Relaxed structures: La2Au2GeIn

A uniaxial stress strained La2Au2GeIn along [1-100]. Positive strain is tensile. Indices refer to the conventional cell of the ordered crystal (P3m1). The atoms and the rest of the lattice relaxed, so that the only stress is the imposed one.

La2Au2GeIn (P3m1), relaxed in r2SCAN (VASP):
{"group": "P3m1", "cell": {"a": 4.638, "c": 8.135}, "sites": [["Au", "1a", 0, 0, 0.4823], ["Au", "1c", "2/3", "1/3", 0.9863], ["Ge", "1a", 0, 0, 0.9212], ["In", "1c", "2/3", "1/3", 0.4243], ["La", "1b", "1/3", "2/3", 0.1891], ["La", "1b", "1/3", "2/3", 0.7105]]}

La2Au2GeIn (P3m1), relaxed in PBEsol (SIESTA):
{"group": "P3m1", "cell": {"a": 4.645, "c": 7.774}, "sites": [["Au", "1a", 0, 0, 0.4866], ["Au", "1c", "2/3", "1/3", 0.9871], ["Ge", "1a", 0, 0, 0.9177], ["In", "1c", "2/3", "1/3", 0.4234], ["La", "1b", "1/3", "2/3", 0.1907], ["La", "1b", "1/3", "2/3", 0.7082]]}

La2Au2GeIn (P3m1), +1% uniaxial strain along [1-100], relaxed in r2SCAN (VASP):
{"group": "Cm", "cell": {"a": 8.115, "b": 4.615, "c": 8.106, "beta": 90.0}, "sites": [["Au", "2a", 0.0023, 0, 0.5178], ["Au", "2a", 0.3324, 0, 0.0128], ["Ge", "2a", 0.4995, 0.5, 0.0794], ["In", "2a", 0.3335, 0, 0.5758], ["La", "2a", 0.1639, 0.5, 0.8108], ["La", "2a", 0.1683, 0.5, 0.2897]]}

La2Au2GeIn (P3m1), +1% uniaxial strain along [1-100], relaxed in PBE (VASP):
{"group": "Cm", "cell": {"a": 8.203, "b": 4.663, "c": 8.011, "beta": 90.0}, "sites": [["Au", "2a", 0.0024, 0, 0.5153], ["Au", "2a", 0.3324, 0, 0.0113], ["Ge", "2a", 0.4996, 0.5, 0.0824], ["In", "2a", 0.3334, 0, 0.5762], ["La", "2a", 0.1636, 0.5, 0.8107], ["La", "2a", 0.1686, 0.5, 0.2904]]}

La2Au2GeIn (P3m1), +1% uniaxial strain along [1-100], relaxed in PBEsol (SIESTA):
{"group": "Cm", "cell": {"a": 8.125, "b": 4.62, "c": 7.744, "beta": 90.02}, "sites": [["Au", "2a", 0.0024, 0, 0.5138], ["Au", "2a", 0.3321, 0, 0.0126], ["Ge", "2a", 0.4998, 0.5, 0.0825], ["In", "2a", 0.3334, 0, 0.5762], ["La", "2a", 0.1634, 0.5, 0.809], ["La", "2a", 0.1689, 0.5, 0.2922]]}

La2Au2GeIn (P3m1), +2% uniaxial strain along [1-100], relaxed in r2SCAN (VASP):
{"group": "Cm", "cell": {"a": 8.195, "b": 4.589, "c": 8.084, "beta": 90.0}, "sites": [["Au", "2a", 0.0047, 0, 0.5176], ["Au", "2a", 0.3315, 0, 0.0118], ["Ge", "2a", 0.499, 0.5, 0.0801], ["In", "2a", 0.3337, 0, 0.5762], ["La", "2a", 0.1609, 0.5, 0.8108], ["La", "2a", 0.1701, 0.5, 0.2898]]}

La2Au2GeIn (P3m1), +2% uniaxial strain along [1-100], relaxed in PBE (VASP):
{"group": "Cm", "cell": {"a": 8.284, "b": 4.637, "c": 7.987, "beta": 90.02}, "sites": [["Au", "2a", 0.0048, 0, 0.5153], ["Au", "2a", 0.3315, 0, 0.0108], ["Ge", "2a", 0.4992, 0.5, 0.0829], ["In", "2a", 0.3337, 0, 0.5763], ["La", "2a", 0.1603, 0.5, 0.8105], ["La", "2a", 0.1705, 0.5, 0.2905]]}

La2Au2GeIn (P3m1), +2% uniaxial strain along [1-100], relaxed in PBEsol (SIESTA):
{"group": "Cm", "cell": {"a": 8.206, "b": 4.596, "c": 7.714, "beta": 90.06}, "sites": [["Au", "2a", 0.0049, 0, 0.514], ["Au", "2a", 0.3312, 0, 0.0124], ["Ge", "2a", 0.4993, 0.5, 0.083], ["In", "2a", 0.3337, 0, 0.576], ["La", "2a", 0.16, 0.5, 0.8087], ["La", "2a", 0.1708, 0.5, 0.2923]]}

La2Au2GeIn (P3m1), +3% uniaxial strain along [1-100], relaxed in r2SCAN (VASP):
{"group": "Cm", "cell": {"a": 8.276, "b": 4.566, "c": 8.057, "beta": 90.0}, "sites": [["Au", "2a", 0.0068, 0, 0.5173], ["Au", "2a", 0.3308, 0, 0.0108], ["Ge", "2a", 0.4985, 0.5, 0.0808], ["In", "2a", 0.3339, 0, 0.5767], ["La", "2a", 0.1582, 0.5, 0.8109], ["La", "2a", 0.1717, 0.5, 0.2898]]}

La2Au2GeIn (P3m1), +3% uniaxial strain along [1-100], relaxed in PBE (VASP):
{"group": "Cm", "cell": {"a": 8.365, "b": 4.613, "c": 7.956, "beta": 90.05}, "sites": [["Au", "2a", 0.007, 0, 0.5148], ["Au", "2a", 0.3308, 0, 0.01], ["Ge", "2a", 0.4988, 0.5, 0.0837], ["In", "2a", 0.3337, 0, 0.5766], ["La", "2a", 0.1572, 0.5, 0.8105], ["La", "2a", 0.1724, 0.5, 0.2908]]}

La2Au2GeIn (P3m1), +3% uniaxial strain along [1-100], relaxed in PBEsol (SIESTA):
{"group": "Cm", "cell": {"a": 8.286, "b": 4.572, "c": 7.686, "beta": 90.1}, "sites": [["Au", "2a", 0.0071, 0, 0.5134], ["Au", "2a", 0.3304, 0, 0.012], ["Ge", "2a", 0.499, 0.5, 0.0838], ["In", "2a", 0.3337, 0, 0.5763], ["La", "2a", 0.1569, 0.5, 0.8088], ["La", "2a", 0.1729, 0.5, 0.2922]]}

La2Au2GeIn (P3m1), +3% uniaxial strain along [1-100], other dimensions held, relaxed in r2SCAN (VASP):
{"group": "Cm", "cell": {"a": 8.276, "b": 4.639, "c": 8.134, "beta": 90.0}, "sites": [["Au", "2a", 0.0047, 0, 0.5181], ["Au", "2a", 0.3316, 0, 0.0101], ["Ge", "2a", 0.499, 0.5, 0.0805], ["In", "2a", 0.3338, 0, 0.5759], ["La", "2a", 0.1609, 0.5, 0.8114], ["La", "2a", 0.17, 0.5, 0.2903]]}

La2Au2GeIn (P3m1), +3% uniaxial strain along [1-100], other dimensions held, relaxed in PBE (VASP):
{"group": "Cm", "cell": {"a": 8.365, "b": 4.689, "c": 8.038, "beta": 90.0}, "sites": [["Au", "2a", 0.0048, 0, 0.5152], ["Au", "2a", 0.3316, 0, 0.0088], ["Ge", "2a", 0.4991, 0.5, 0.0837], ["In", "2a", 0.3338, 0, 0.5763], ["La", "2a", 0.1604, 0.5, 0.8112], ["La", "2a", 0.1704, 0.5, 0.2911]]}

La2Au2GeIn (P3m1), +3% uniaxial strain along [1-100], other dimensions held, relaxed in PBEsol (SIESTA):
{"group": "Cm", "cell": {"a": 8.286, "b": 4.645, "c": 7.778, "beta": 90.0}, "sites": [["Au", "2a", 0.0048, 0, 0.5137], ["Au", "2a", 0.3314, 0, 0.0119], ["Ge", "2a", 0.4991, 0.5, 0.0834], ["In", "2a", 0.3337, 0, 0.5754], ["La", "2a", 0.1599, 0.5, 0.8091], ["La", "2a", 0.1711, 0.5, 0.2928]]}
